Orthorhombic BaMnSTe from first principles

BaMnSTe was derived from BaCrSTe (Pmm2; itself made from BaNiS2 by substitution) by replacing Cr by Ni, then replacing Ni by Mn.

VASP relaxed the cell in PBEsol, with PBE PAW potentials (S, Mn_pv, Te, Ba_sv_GW), a 520 eV cutoff, Gaussian smearing of 0.1 eV. A copy was also relaxed with the machine-learned potential PET-OMat-S.

Computing times, on virtual CPUs of a shared server
Method | k-points | One run
PBEsol (VASP) | 9×9×4 | 3.3 min on 12 CPUs
PET-OMat-S | n/a | under 1 s on 1 CPU
One run is the wall time to compute the 8-atom cell from scratch, at fixed geometry with those k-points, plus any analysis of its bands, orbitals and charges, which differs between methods.

A machine-learned potential finds that this structure, once disturbed, distorts and gains at least 14 meV per atom. The density of states is a broadened average over interpolated bands, and can be 20% or more from the value at the Fermi level itself. The formation energy's elemental references include antiferromagnetic fcc Mn and the S8 molecule. The spins were started parallel, and another order may lie lower.

data_BaMnSTe
_symmetry_space_group_name_H-M 'Pmm2'
_symmetry_Int_Tables_number 25
_cell_length_a 4.397
_cell_length_b 5.286
_cell_length_c 9.651
_cell_angle_alpha 90
_cell_angle_beta 90
_cell_angle_gamma 90
loop_
_atom_site_label
_atom_site_fract_x
_atom_site_fract_y
_atom_site_fract_z
S1 0.5 0.5 0.4425
S2 0.5 0 0.1543
Mn1 0 0.5 0.5693
Mn2 0.5 0 0.3911
Te1 0 0 0.5532
Te2 0 0.5 0.8518
Ba1 0.5 0 0.837
Ba2 0 0.5 0.2008

Method | Formation energy (eV/atom) | Spin moment per atom (μB) | Volume per atom (Å³) | Density of states at E_F (states/eV per atom)
PBEsol | −1.026 | 1.16 | 28.04 | 0.34
PET-OMat-S | −1.074 | n/a | 30.43 | n/a

It has no band gap in PBEsol, and the states at the Fermi level are mainly Mn d. Local-orbital PBE in the program SIESTA disagrees on the density of states at E_F, giving 0.11 states/eV per atom.

At 0 K, PET-OMat-S finds it unstable, with imaginary vibration at the zone centre (down to 63i cm⁻¹).